Relaxed structures: CsScSe2

In CsScSe2, every Sc atom was replaced by Y or Sb. Each began in the structure of CsScSe2, and the atoms and the lattice relaxed within its symmetry.

CsScSe2 (R3m), relaxed in PBEsol (Quantum ESPRESSO):
{"group": "R3m", "cell": {"a": 3.975, "c": 24.561}, "sites": [["Cs", "3a", 0, 0, 0.0001], ["Sc", "3a", 0, 0, 0.8316], ["Se", "3a", 0, 0, 0.2247], ["Se", "3a", 0, 0, 0.4387]]}

CsScSe2 (R3m), relaxed in r2SCAN (VASP):
{"group": "R3m", "cell": {"a": 4.039, "c": 25.008}, "sites": [["Cs", "3a", 0, 0, 0], ["Sc", "3a", 0, 0, 0.1684], ["Se", "3a", 0, 0, 0.5604], ["Se", "3a", 0, 0, 0.7761]]}

CsScSe2 (R3m), relaxed in N12 (VASP):
{"group": "R3m", "cell": {"a": 3.99, "c": 24.717}, "sites": [["Cs", "3a", 0, 0, 0], ["Sc", "3a", 0, 0, 0.1684], ["Se", "3a", 0, 0, 0.5603], ["Se", "3a", 0, 0, 0.7762]]}

CsYSe2 (R3m), relaxed in PBEsol (Quantum ESPRESSO):
{"group": "R3m", "cell": {"a": 4.17, "c": 24.862}, "sites": [["Cs", "3a", 0, 0, 0.0003], ["Se", "3a", 0, 0, 0.2275], ["Se", "3a", 0, 0, 0.4357], ["Y", "3a", 0, 0, 0.8316]]}

CsYSe2 (R3m), relaxed in r2SCAN (VASP):
{"group": "R3m", "cell": {"a": 4.232, "c": 25.314}, "sites": [["Cs", "3a", 0, 0, 0.0002], ["Se", "3a", 0, 0, 0.2266], ["Se", "3a", 0, 0, 0.4366], ["Y", "3a", 0, 0, 0.8316]]}

CsYSe2 (R3m), relaxed in N12 (VASP):
{"group": "R3m", "cell": {"a": 4.186, "c": 25.049}, "sites": [["Cs", "3a", 0, 0, 0.9997], ["Se", "3a", 0, 0, 0.5633], ["Se", "3a", 0, 0, 0.7735], ["Y", "3a", 0, 0, 0.1684]]}

CsSbSe2 (R3m), unstable to distortion according to a learned potential, relaxed in HSE06 (VASP):
{"group": "R3m", "cell": {"a": 4.237, "c": 25.173}, "sites": [["Cs", "3a", 0, 0, 0.9997], ["Sb", "3a", 0, 0, 0.8318], ["Se", "3a", 0, 0, 0.2273], ["Se", "3a", 0, 0, 0.4363]]}

CsSbSe2 (R3m), unstable to distortion according to a learned potential, relaxed in PBEsol (Quantum ESPRESSO):
{"group": "R3m", "cell": {"a": 4.198, "c": 24.823}, "sites": [["Cs", "3a", 0, 0, 0.9995], ["Sb", "3a", 0, 0, 0.8318], ["Se", "3a", 0, 0, 0.2289], ["Se", "3a", 0, 0, 0.4348]]}

CsSbSe2 (R3m), unstable to distortion according to a learned potential, relaxed in r2SCAN (VASP):
{"group": "R3m", "cell": {"a": 4.248, "c": 25.286}, "sites": [["Cs", "3a", 0, 0, 0.0005], ["Sb", "3a", 0, 0, 0.1682], ["Se", "3a", 0, 0, 0.5641], ["Se", "3a", 0, 0, 0.7721]]}

CsSbSe2 (R3m), unstable to distortion according to a learned potential, relaxed in N12 (VASP):
{"group": "R3m", "cell": {"a": 4.229, "c": 24.976}, "sites": [["Cs", "3a", 0, 0, 0.0005], ["Sb", "3a", 0, 0, 0.1682], ["Se", "3a", 0, 0, 0.5638], ["Se", "3a", 0, 0, 0.7725]]}

CsYSe2 (R3m), held on the lattice of CsScSe2, relaxed in HSE06 (VASP):
{"group": "R3m", "cell": {"a": 4.038, "c": 24.905}, "sites": [["Cs", "3a", 0, 0, 0.9998], ["Se", "3a", 0, 0, 0.2292], ["Se", "3a", 0, 0, 0.4344], ["Y", "3a", 0, 0, 0.8317]]}

CsYSe2 (R3m), held on the lattice of CsScSe2, relaxed in PBEsol (Quantum ESPRESSO):
{"group": "R3m", "cell": {"a": 3.975, "c": 24.561}, "sites": [["Cs", "3a", 0, 0, 0.0001], ["Se", "3a", 0, 0, 0.5667], ["Se", "3a", 0, 0, 0.7698], ["Y", "3a", 0, 0, 0.1683]]}

CsYSe2 (R3m), held on the lattice of CsScSe2, relaxed in r2SCAN (VASP):
{"group": "R3m", "cell": {"a": 4.039, "c": 25.006}, "sites": [["Cs", "3a", 0, 0, 0.9998], ["Se", "3a", 0, 0, 0.2292], ["Se", "3a", 0, 0, 0.4344], ["Y", "3a", 0, 0, 0.8317]]}

CsYSe2 (R3m), held on the lattice of CsScSe2, relaxed in N12 (VASP):
{"group": "R3m", "cell": {"a": 3.989, "c": 24.717}, "sites": [["Cs", "3a", 0, 0, 0.9998], ["Se", "3a", 0, 0, 0.2293], ["Se", "3a", 0, 0, 0.4343], ["Y", "3a", 0, 0, 0.8317]]}
